Relaxed structures: Sc2TiRh3

Films of Sc2TiRh3 were cut with (110) or (101) faces. Each has the bulk's composition, and bare surfaces. Indices refer to the conventional cell of the ordered crystal (P4/mmm). On the cubic axes of the simpler crystal in which Sc and Ti aren't told apart, (110) is of the type {110} and (101) is of the type {310}. The in-plane lattice was held at the bulk's, and all atoms relaxed.

Sc2TiRh3 (P4/mmm), relaxed in PBEsol (Quantum ESPRESSO):
{"group": "P4/mmm", "cell": {"a": 3.109, "c": 9.69}, "sites": [["Rh", "1d", 0.5, 0.5, 0.5], ["Rh", "2h", 0.5, 0.5, 0.1536], ["Sc", "2g", 0, 0, 0.3312], ["Ti", "1a", 0, 0, 0]]}

The (110) surface of Sc2TiRh3 (P4/mmm), 8.8 Å film, relaxed in r2SCAN (VASP):
24
Lattice="9.7829 0 0 0 4.4387 0 0 0 19.6082" pbc="T T F"
Sc 3.212 2.219 6.296
Sc 6.571 2.219 6.296
Ti 0 2.219 6.531
Rh 4.891 0 6.566
Rh 1.471 0 6.679
Rh 8.312 0 6.679
Rh 4.891 2.219 8.638
Ti 0 0 8.699
Sc 3.265 0 8.652
Sc 6.518 0 8.652
Rh 1.507 2.219 8.694
Rh 8.276 2.219 8.694
Rh 1.507 0 10.914
Rh 8.276 0 10.914
Ti 0 2.219 10.909
Rh 4.891 0 10.97
Sc 3.265 2.219 10.956
Sc 6.518 2.219 10.956
Rh 1.471 2.219 12.929
Rh 8.312 2.219 12.929
Rh 4.891 2.219 13.042
Ti 0 0 13.077
Sc 3.212 0 13.312
Sc 6.571 0 13.312

The (110) surface of Sc2TiRh3 (P4/mmm), 8.8 Å film, relaxed in PBEsol (Quantum ESPRESSO):
24
Lattice="9.6919 0 0 0 4.3964 0 0 0 19.6082" pbc="T T F"
Sc 3.186 2.198 6.324
Sc 6.506 2.198 6.324
Rh 4.846 0 6.601
Ti 0 2.198 6.561
Rh 1.466 0 6.703
Rh 8.226 0 6.703
Rh 4.846 2.198 8.645
Ti 0 0 8.709
Sc 3.237 0 8.664
Sc 6.455 0 8.664
Rh 1.501 2.198 8.701
Rh 8.191 2.198 8.701
Rh 1.501 0 10.907
Rh 8.191 0 10.907
Ti 0 2.198 10.899
Sc 3.237 2.198 10.944
Sc 6.455 2.198 10.944
Rh 4.846 0 10.963
Rh 1.466 2.198 12.905
Rh 8.226 2.198 12.905
Ti 0 0 13.047
Rh 4.846 2.198 13.008
Sc 3.186 0 13.284
Sc 6.506 0 13.284

The (101) surface of Sc2TiRh3 (P4/mmm), 11.9 Å film, relaxed in r2SCAN (VASP):
24
Lattice="10.274 0 0 0 3.1386 0 0 0 23.9516" pbc="T T F"
Sc 6.12 0 6.538
Rh 0.706 1.569 6.708
Ti 9.349 0 7.557
Rh 4.391 1.569 7.569
Sc 2.242 0 8.275
Rh 7.407 1.569 8.502
Sc 5.281 0 9.534
Rh 10.266 1.569 9.479
Rh 3.201 1.569 10.448
Ti 8.362 0 10.476
Sc 1.219 0 11.433
Rh 6.459 1.569 11.567
Rh 9.29 1.569 12.385
Sc 4.256 0 12.518
Ti 7.387 0 13.476
Rh 2.274 1.569 13.504
Sc 0.194 0 14.418
Rh 5.483 1.569 14.472
Rh 8.342 1.569 15.45
Sc 3.233 0 15.676
Ti 6.399 0 16.395
Rh 1.083 1.569 16.383
Rh 4.768 1.569 17.244
Sc 9.629 0 17.414

The (101) surface of Sc2TiRh3 (P4/mmm), 11.9 Å film, relaxed in PBEsol (Quantum ESPRESSO):
24
Lattice="10.1782 0 0 0 3.1087 0 0 0 23.9516" pbc="T T F"
Sc 6.075 0 6.585
Rh 0.708 1.554 6.76
Ti 9.255 0 7.594
Rh 4.354 1.554 7.604
Sc 2.215 0 8.312
Rh 7.32 1.554 8.541
Rh 10.175 1.554 9.504
Sc 5.229 0 9.555
Ti 8.281 0 10.492
Rh 3.168 1.554 10.46
Sc 1.205 0 11.439
Rh 6.386 1.554 11.571
Rh 9.216 1.554 12.381
Sc 4.219 0 12.512
Ti 7.321 0 13.46
Rh 2.256 1.554 13.492
Sc 0.195 0 14.396
Rh 5.427 1.554 14.448
Rh 8.282 1.554 15.411
Sc 3.209 0 15.64
Rh 1.07 1.554 16.348
Ti 6.347 0 16.358
Rh 4.715 1.554 17.191
Sc 9.527 0 17.367
